Relaxed structures: In2SbBi

Biaxial strain was applied to In2SbBi in the (0001) plane. Positive strain is tensile. Indices refer to the conventional cell of the ordered crystal (R3m). On the cubic axes of the simpler crystal in which Sb and Bi aren't told apart, (0001) is of the type {111}. The atoms and the rest of the lattice relaxed, so that the only stress is the imposed one.

In2SbBi (R3m), -1.6% biaxial strain in the (0001) plane, relaxed in PBEsol (VASP):
{"group": "R3m", "cell": {"a": 4.607, "c": 23.188}, "sites": [["Bi", "3a", 0, 0, 0.8762], ["In", "3a", 0, 0, 0.0013], ["In", "3a", 0, 0, 0.4972], ["Sb", "3a", 0, 0, 0.3754]]}

In2SbBi (R3m), -0.8% biaxial strain in the (0001) plane, relaxed in PBEsol (VASP):
{"group": "R3m", "cell": {"a": 4.645, "c": 23.047}, "sites": [["Bi", "3a", 0, 0, 0.8757], ["In", "3a", 0, 0, 0.0016], ["In", "3a", 0, 0, 0.4977], ["Sb", "3a", 0, 0, 0.375]]}

In2SbBi (R3m), +0.8% biaxial strain in the (0001) plane, relaxed in PBEsol (VASP):
{"group": "R3m", "cell": {"a": 4.72, "c": 22.793}, "sites": [["Bi", "3a", 0, 0, 0.8749], ["In", "3a", 0, 0, 0.0024], ["In", "3a", 0, 0, 0.4985], ["Sb", "3a", 0, 0, 0.3742]]}

In2SbBi (R3m), +1.6% biaxial strain in the (0001) plane, relaxed in PBEsol (VASP):
{"group": "R3m", "cell": {"a": 4.757, "c": 22.668}, "sites": [["Bi", "3a", 0, 0, 0.8745], ["In", "3a", 0, 0, 0.0028], ["In", "3a", 0, 0, 0.4989], ["Sb", "3a", 0, 0, 0.3739]]}

In2SbBi (R3m), +1.6% biaxial strain in the (0001) plane, other dimensions held, relaxed in PBEsol (VASP):
{"group": "R3m", "cell": {"a": 4.757, "c": 22.924}, "sites": [["Bi", "3a", 0, 0, 0.8748], ["In", "3a", 0, 0, 0.0024], ["In", "3a", 0, 0, 0.4986], ["Sb", "3a", 0, 0, 0.3742]]}
